Computed properties of Ni3Au6Sn2Bi (P3m1)

Ni3Au6Sn2Bi was built from Ni3Cu6Sn2Bi (P3m1; itself made from Cu3Sn by substitution) by replacing Cu by Au.

How was it computed?
Structure relaxed by r2SCAN in our DFT code. Relaxed separately: the hybrid HSE06 (our DFT code).

Computing times, on virtual CPUs of a shared AMD EPYC server
Method | k-points | One run
r2SCAN (our DFT code) | 9×9×3 | 2.2 min on 1 CPU
r2SCAN (VASP) | 9×9×3 | not given
r2SCAN (our DFT code, second run) | 9×9×3 | 80 s on 1 CPU
HLE17 (VASP) | 9×9×3 | not given
HSE03 (our DFT code) | 9×9×3 | 81 s on 12 CPUs
HSE06 (our DFT code) | 9×9×3 | 89 s on 12 CPUs
One run is the wall time to compute the 12-atom cell from scratch, at fixed geometry with those k-points, plus any analysis of its bands, orbitals and charges, which differs between methods.

An atom moved by 1.3 Å as the cell relaxed, so its bonds may not be those that it was built with. The cell's proportions changed by 23% as it relaxed. A machine-learned potential finds that this structure, once disturbed, distorts and gains at least 29 meV per atom. The properties listed below are for a state with no moment on Ni. HSE06 tends to make a metal's bands too wide and its moments too large, so a GGA is often nearer to measurement. The density of states is a broadened average over interpolated bands, and can be 20% or more from the value at the Fermi level itself.

Where are the atoms?
data_Ni3Au6Sn2Bi
_symmetry_space_group_name_H-M 'P3m1'
_symmetry_Int_Tables_number 156
_cell_length_a 4.278
_cell_length_b 4.278
_cell_length_c 14.056
_cell_angle_alpha 90
_cell_angle_beta 90
_cell_angle_gamma 120
loop_
_atom_site_label
_atom_site_fract_x
_atom_site_fract_y
_atom_site_fract_z
Ni1 0 0 0.4518
Ni2 0.6667 0.3333 0.2026
Ni3 0.3333 0.6667 0.3565
Au1 0 0 0.7391
Au2 0 0 0.2607
Au3 0.6667 0.3333 0.8318
Au4 0.6667 0.3333 0.634
Au5 0.3333 0.6667 0.1481
Au6 0.3333 0.6667 0.9159
Sn1 0.6667 0.3333 0.3862
Sn2 0.3333 0.6667 0.5452
Bi1 0 0 0.028

What is known of its stability?
At 0 K, the machine-learned potential SevenNet-l3i5 finds almost no stiffness against one strain. In r2SCAN it is unstable against its elements.

What does the calculation predict?
Formation energy (eV/atom): r2SCAN gives 0.079, HSE06 gives 0.054
Volume per atom (Å³): r2SCAN gives 18.57, HSE06 gives 18.28
Density of states within 0.4 eV of E_F (states/eV per atom): r2SCAN gives 0.49, HSE06 gives 0.37

It has no band gap in r2SCAN. It has none in HSE03 or HSE06 either.